Tetragonal Ta3VS10 from first principles

This crystal was derived from Ta3VO10 (P-4; itself made from NbVO5 by substitution) by replacing O by S.

Structure relaxed by PBEsol in the program VASP. Also run on that structure: mBJ (VASP). Relaxed separately: the machine-learned potential PET-MAD-S 1.6.

Computing times, on virtual CPUs of a shared server
Method | k-points | One run
PBEsol (VASP) | 3×3×6 | 4.7 min on 1 CPU
mBJ (VASP) | 3×3×6 | 12 min on 4 CPUs
PET-MAD-S 1.6 | n/a | under 1 s on 1 CPU
One run is the wall time to compute the 14-atom cell from scratch, at fixed geometry with those k-points, plus any analysis of its bands, orbitals and charges, which differs between methods.

The formation energy's elemental references include the S8 molecule.

The crystal is tetragonal (P-4). Its primitive cell in extended XYZ format, in Å:
14
Lattice="0 -7.9847 0 7.9847 0 0 0 0 4.8643" pbc="T T T"
S 2.302 -4.763 1.136
S 3.221 -2.302 3.728
S 3.992 0 1.254
S 4.763 -5.683 3.728
S 5.683 -3.221 1.136
S 6.335 -0.656 3.639
S 7.329 -6.335 1.225
S 0 -3.992 3.611
S 0.656 -1.649 1.225
S 1.649 -7.329 3.639
V 0 0 2.432
Ta 3.992 -3.992 2.432
Ta 3.992 0 3.896
Ta 0 -3.992 0.968

V has 4 S at 2.15 Å.

Property | Method and value
Band gap (eV) | PBEsol gives 0.35, mBJ gives 0.65
Formation energy (eV/atom) | PBEsol gives −0.601
Volume per atom (Å³) | PBEsol gives 22.15, PET-MAD-S 1.6 gives 22.99
Bulk modulus (GPa) | PET-MAD-S 1.6 gives 31
Harmonic-mean hole mass (m_e) | PBEsol gives 0.72

In PBEsol the gap is nearly direct; the valence edge is mainly S p; the conduction edge is mainly Ta d and V d. Local-orbital PBE in the program CP2K disagrees on the harmonic-mean hole mass, giving 0.94 m_e.

At 0 K, PET-MAD-S 1.6 finds no imaginary vibration in a supercell of 28 atoms.